Relaxed structures: SnSi7C4Ge4

The amount of Ga in SnSi7C4Ge4 was varied, by putting it in place of one Si atom (site 4 of 7) in cells of 48 and 16 atoms. In each cell the atoms and the lattice relaxed.

Ga substituting for Si (site 4 of 7) in SnSi7C4Ge4 (P3m1), 4.76% Ga, relaxed in PBEsol (VASP):
{"group": "P31m", "cell": {"a": 6.104, "c": 23.877}, "sites": [["C", "1a", 0, 0, 0.2162], ["C", "1a", 0, 0, 0.849], ["C", "2b", "1/3", "2/3", 0.2143], ["C", "2b", "1/3", "2/3", 0.8487], ["C", "3c", 0, 0.3329, 0.1127], ["C", "3c", 0, 0.6396, 0.3184], ["Ga", "1a", 0, 0, 0.3402], ["Ge", "1a", 0, 0, 0.4429], ["Ge", "2b", "1/3", "2/3", 0.4406], ["Ge", "3c", 0, 0.3353, 0.5847], ["Ge", "3c", 0, 0.666, 0.9904], ["Ge", "3c", 0, 0.6673, 0.7261], ["Si", "1a", 0, 0, 0.1373], ["Si", "1a", 0, 0, 0.7704], ["Si", "2b", "1/3", "2/3", 0.1361], ["Si", "2b", "1/3", "2/3", 0.3391], ["Si", "2b", "1/3", "2/3", 0.77], ["Si", "3c", 0, 0.3325, 0.0336], ["Si", "3c", 0, 0.3348, 0.4859], ["Si", "3c", 0, 0.6605, 0.2396], ["Si", "3c", 0, 0.6681, 0.6278], ["Sn", "3c", 0, 0.6664, 0.8815]]}

Ga substituting for Si (site 4 of 7) in SnSi7C4Ge4 (P3m1), 14.3% Ga, relaxed in PBEsol (VASP):
16
Lattice="3.5219 0 0 -1.7609 3.05 0 0 0 24.2355" pbc="T T T"
Si 0 0 0.8
C 0 0 2.677
Si 1.761 1.017 3.28
C 1.761 1.017 5.132
Si 0 2.033 5.773
C 0 2.033 7.631
Ga 1.761 1.017 8.095
Ge 1.761 1.017 10.689
Si 0 0 11.885
Ge 0 0 14.257
Si 0 2.033 15.308
Ge 0 2.033 17.663
Si 1.761 1.017 18.721
C 1.761 1.017 20.6
Sn 0 2.033 21.381
Ge 0 2.033 23.98
